CsRbAgAs (P21/m)

CsRbAgAs was derived from CsRbAgSb (P21/m) by replacing Sb by As.

How was it computed?
HSE06: hybrid DFT (VASP), gave the structure
r2SCAN: meta-GGA DFT (VASP), relaxed for itself
MACE-MPA-0: machine-learned potential, relaxed for itself

Computing times, on virtual CPUs of a shared Intel Xeon server
Method | k-points | One run
HSE06 (VASP) | 3×3×3 | 6 min on 12 CPUs
r2SCAN (VASP) | 4×4×4 | 5.5 min on 1 CPU
rSCAN (VASP) | 4×4×4 | 10 min on 1 CPU
TASK (VASP) | 4×4×4 | 4.8 min on 1 CPU
revM11 (VASP) | 2×2×2 | 6 min on 2 CPUs
MACE-MPA-0 | n/a | under 1 s on 1 CPU
One run is the wall time to compute the 8-atom cell from scratch, at fixed geometry with those k-points, plus any analysis of its bands, orbitals and charges, which differs between methods. Semilocal runs correct the energies, forces and stresses of HSE06 (VASP) for a coarse k-mesh, and a single run's time leaves them out.

The HSE06 k-mesh is coarse, which can put its gap about 0.05 eV off.

Where are the atoms?
The crystal is monoclinic (P21/m). Its primitive cell in extended XYZ format, in Å:
8
Lattice="6.675 0 0.0271 0 6.4041 0 -1.9899 0 6.6882" pbc="T T T"
Rb 4.436 4.803 3.285
Rb 0.249 1.601 3.43
Ag 0 3.202 0
Ag 0 0 0
As 1.011 4.803 1.706
As 3.674 1.601 5.01
Cs 1.449 4.803 5.476
Cs 3.236 1.601 1.239

What does the calculation predict?
Band gap (eV): HSE06 gives 1.67, r2SCAN gives 1.34
Formation energy (eV/atom): HSE06 gives −0.414, r2SCAN gives −0.480, MACE-MPA-0 gives −0.362
Volume per atom (Å³): HSE06 gives 35.78, r2SCAN gives 35.07, MACE-MPA-0 gives 36.07
Bulk modulus (GPa): MACE-MPA-0 gives 15
Harmonic-mean electron mass (m_e): HSE06 gives 0.310
Harmonic-mean hole mass (m_e): HSE06 gives 1.76, r2SCAN gives 1.69

In HSE06 the gap is direct; the valence edge is mainly As p and Ag d; the conduction edge is mainly As s and Ag d. revM11 typically makes a semiconductor's gap 4.3 eV too wide. The hybrid revM11 in the program VASP disagrees on the band gap, giving 5.60 eV. TASK in the program VASP disagrees on the harmonic-mean hole mass, giving 2.23 m_e.

What is known of its stability?
At 0 K, MACE-MPA-0 finds no imaginary vibration in a supercell of 64 atoms.